LiAuS2 (C2/c)

This crystal was built from LiAuO2 (C2/c) by replacing O by S.

Method
Structure relaxed by PBE in the program Quantum ESPRESSO. Also run on that structure: the hybrid HSE06@PBE (GPAW) and r2SCAN (VASP). Relaxed separately: the machine-learned potential SevenNet-0.

Computing times, on virtual CPUs of a shared server
Method | k-points | One run
PBE (Quantum ESPRESSO) | 8×8×6 | 2.8 min on 8 CPUs
r2SCAN (VASP) | 8×8×6 | not given
HSE06@PBE (GPAW) | 5×5×4 | not given
SevenNet-0 | n/a | under 1 s on 1 CPU
One run is the wall time to compute the 8-atom cell from scratch, at fixed geometry with those k-points, plus any analysis of its bands, orbitals and charges, which differs between methods.

The HSE06@PBE k-mesh misses a band edge, which was reached by a step of 0.09 eV along the PBE bands. The formation energy's elemental references include the S8 molecule. In PBE, the conduction edge lies off the points of symmetry and was only roughly located, which at times puts the electron mass 10% or more off.

Structure
The crystal is monoclinic (C2/c). Its primitive cell in fractional coordinates:
a, b, c = 6.519, 6.519, 6.319 Å; α, β, γ = 105.16°, 105.16°, 39.03°
Li 0.7318 0.2682 0.75
Li 0.2682 0.7318 0.25
S 0.7302 0.5432 0.1435
S 0.5432 0.7302 0.6435
S 0.4568 0.2698 0.3565
S 0.2698 0.4568 0.8565
Au 0 0.5 0.5
Au 0.5 0 0

Li has 4 S at 2.43 to 2.66 Å; Au has 4 S at 2.39 to 2.40 Å.

Properties
Property | Method and value
Band gap (eV) | PBE gives 0.34, HSE06@PBE gives 1.17, r2SCAN gives 0.52
Formation energy (eV/atom) | PBE gives −0.440, SevenNet-0 gives −0.432
Volume per atom (Å³) | PBE gives 20.31, SevenNet-0 gives 19.63
Harmonic-mean electron mass (m_e) | PBE gives 0.553
Harmonic-mean hole mass (m_e) | PBE gives 2.09

In PBE the gap is indirect; the valence edge is mainly S p; the conduction edge is mainly S p and Au d. Local-orbital PBE+D4 in the program CP2K disagrees on the volume per atom, giving 17.88 Å³.

Stability
At 0 K, SevenNet-0 finds it unstable against strain.